Relaxed structures: TaCo2

A uniaxial stress strained TaCo2 along [111]. Positive strain is tensile. The atoms and the rest of the lattice relaxed, so that the only stress is the imposed one.

TaCo2 (Fd-3m), -1.5% uniaxial strain along [111], spin-polarized, relaxed in PBEsol:
{"group": "R-3m", "cell": {"a": 4.716, "c": 11.334}, "sites": [["Co", "3a", 0, 0, 0], ["Co", "9d", 0, 0.5, 0.5], ["Ta", "6c", 0, 0, 0.3742]]}

TaCo2 (Fd-3m), -3% uniaxial strain along [111], spin-polarized, relaxed in PBEsol:
{"group": "R-3m", "cell": {"a": 4.736, "c": 11.161}, "sites": [["Co", "3b", 0, 0, 0.5], ["Co", "9e", 0, 0.5, 0], ["Ta", "6c", 0, 0, 0.1264]]}

TaCo2 (Fd-3m), -4.5% uniaxial strain along [111], spin-polarized, relaxed in PBEsol:
{"group": "R-3m", "cell": {"a": 4.759, "c": 10.989}, "sites": [["Co", "3a", 0, 0, 0], ["Co", "9d", 0, 0.5, 0.5], ["Ta", "6c", 0, 0, 0.373]]}

TaCo2 (Fd-3m), -4.5% uniaxial strain along [111], other dimensions held, spin-polarized, relaxed in PBEsol:
{"group": "R-3m", "cell": {"a": 4.697, "c": 10.989}, "sites": [["Co", "3a", 0, 0, 0], ["Co", "9d", 0, 0.5, 0.5], ["Ta", "6c", 0, 0, 0.3736]]}
